Relaxed structures: Sc4Ni5Zn

One point defect at a time was put into Sc4Ni5Zn: Zn vacancy; C interstitial. The perfect cell has 40 atoms. Its lattice was held, and the atoms relaxed.

Sc4Ni5Zn (P4/mmm), relaxed in r2SCAN+rVV10:
{"group": "P4/mmm", "cell": {"a": 3.112, "c": 15.1}, "sites": [["Ni", "1c", 0.5, 0.5, 0], ["Ni", "2h", 0.5, 0.5, 0.2119], ["Ni", "2h", 0.5, 0.5, 0.4171], ["Sc", "2g", 0, 0, 0.1049], ["Sc", "2g", 0, 0, 0.315], ["Zn", "1b", 0, 0, 0.5]]}

A neutral Zn vacancy in Sc4Ni5Zn (P4/mmm), 40-atom cell, relaxed in r2SCAN:
{"group": "I4/mmm", "cell": {"a": 6.247, "c": 30.294}, "sites": [["Ni", "8f", 0.25, 0.25, 0.25], ["Ni", "16m", 0.2437, 0.2437, 0.4591], ["Ni", "16m", 0.2457, 0.2457, 0.1428], ["Sc", "4e", 0, 0, 0.0855], ["Sc", "4e", 0, 0, 0.1959], ["Sc", "4e", 0, 0, 0.3028], ["Sc", "4e", 0, 0, 0.4076], ["Sc", "8g", 0, 0.5, 0.0919], ["Sc", "8g", 0, 0.5, 0.1972], ["Zn", "2b", 0, 0, 0.5], ["Zn", "4c", 0, 0.5, 0]]}

A neutral Zn vacancy in Sc4Ni5Zn (P4/mmm), 40-atom cell, relaxed in PBEsol:
{"group": "I4/mmm", "cell": {"a": 6.208, "c": 30.022}, "sites": [["Ni", "8f", 0.25, 0.25, 0.25], ["Ni", "16m", 0.2451, 0.2451, 0.4587], ["Ni", "16m", 0.2458, 0.2458, 0.1431], ["Sc", "4e", 0, 0, 0.0859], ["Sc", "4e", 0, 0, 0.1961], ["Sc", "4e", 0, 0, 0.3028], ["Sc", "4e", 0, 0, 0.4076], ["Sc", "8g", 0, 0.5, 0.0921], ["Sc", "8g", 0, 0.5, 0.1973], ["Zn", "2b", 0, 0, 0.5], ["Zn", "4c", 0, 0.5, 0]]}

A neutral Zn vacancy in Sc4Ni5Zn (P4/mmm), 40-atom cell, relaxed in r2SCAN+rVV10:
{"group": "I4/mmm", "cell": {"a": 6.223, "c": 30.199}, "sites": [["Ni", "8f", 0.25, 0.25, 0.25], ["Ni", "16m", 0.2445, 0.2445, 0.4591], ["Ni", "16m", 0.2458, 0.2458, 0.1428], ["Sc", "4e", 0, 0, 0.0856], ["Sc", "4e", 0, 0, 0.196], ["Sc", "4e", 0, 0, 0.3028], ["Sc", "4e", 0, 0, 0.4077], ["Sc", "8g", 0, 0.5, 0.0919], ["Sc", "8g", 0, 0.5, 0.1972], ["Zn", "2b", 0, 0, 0.5], ["Zn", "4c", 0, 0.5, 0]]}

A neutral C interstitial in Sc4Ni5Zn (P4/mmm), 40-atom cell, relaxed in r2SCAN:
{"group": "Immm", "cell": {"a": 6.247, "b": 6.247, "c": 30.294}, "sites": [["C", "2d", 0, 0.5, 0], ["Ni", "4e", 0.2366, 0.5, 0.5], ["Ni", "4f", 0.2054, 0, 0.5], ["Ni", "8m", 0.226, 0, 0.209], ["Ni", "8m", 0.2263, 0, 0.2907], ["Ni", "8m", 0.2432, 0, 0.1073], ["Ni", "8m", 0.2443, 0, 0.3913], ["Sc", "8l", 0, 0.2506, 0.0528], ["Sc", "8l", 0, 0.252, 0.4459], ["Sc", "8l", 0, 0.2542, 0.3414], ["Sc", "8l", 0, 0.2543, 0.1581], ["Zn", "8l", 0, 0.2737, 0.2499]]}

A neutral C interstitial in Sc4Ni5Zn (P4/mmm), 40-atom cell, relaxed in PBEsol:
{"group": "Immm", "cell": {"a": 6.208, "b": 6.208, "c": 30.022}, "sites": [["C", "2d", 0, 0.5, 0], ["Ni", "4e", 0.2372, 0.5, 0.5], ["Ni", "4f", 0.2043, 0, 0.5], ["Ni", "8m", 0.2262, 0, 0.2085], ["Ni", "8m", 0.2263, 0, 0.2911], ["Ni", "8m", 0.2426, 0, 0.1073], ["Ni", "8m", 0.2437, 0, 0.3918], ["Sc", "8l", 0, 0.2503, 0.0527], ["Sc", "8l", 0, 0.2527, 0.4459], ["Sc", "8l", 0, 0.2544, 0.3417], ["Sc", "8l", 0, 0.2547, 0.1578], ["Zn", "8l", 0, 0.2736, 0.2499]]}

A neutral C interstitial in Sc4Ni5Zn (P4/mmm), 40-atom cell, relaxed in r2SCAN+rVV10:
{"group": "Immm", "cell": {"a": 6.223, "b": 6.223, "c": 30.199}, "sites": [["C", "2d", 0, 0.5, 0], ["Ni", "4e", 0.237, 0.5, 0.5], ["Ni", "4f", 0.2051, 0, 0.5], ["Ni", "8m", 0.2264, 0, 0.2089], ["Ni", "8m", 0.2267, 0, 0.2907], ["Ni", "8m", 0.2432, 0, 0.1074], ["Ni", "8m", 0.2445, 0, 0.3914], ["Sc", "8l", 0, 0.2504, 0.0529], ["Sc", "8l", 0, 0.2522, 0.4458], ["Sc", "8l", 0, 0.2543, 0.3414], ["Sc", "8l", 0, 0.2545, 0.1581], ["Zn", "8l", 0, 0.2734, 0.2499]]}
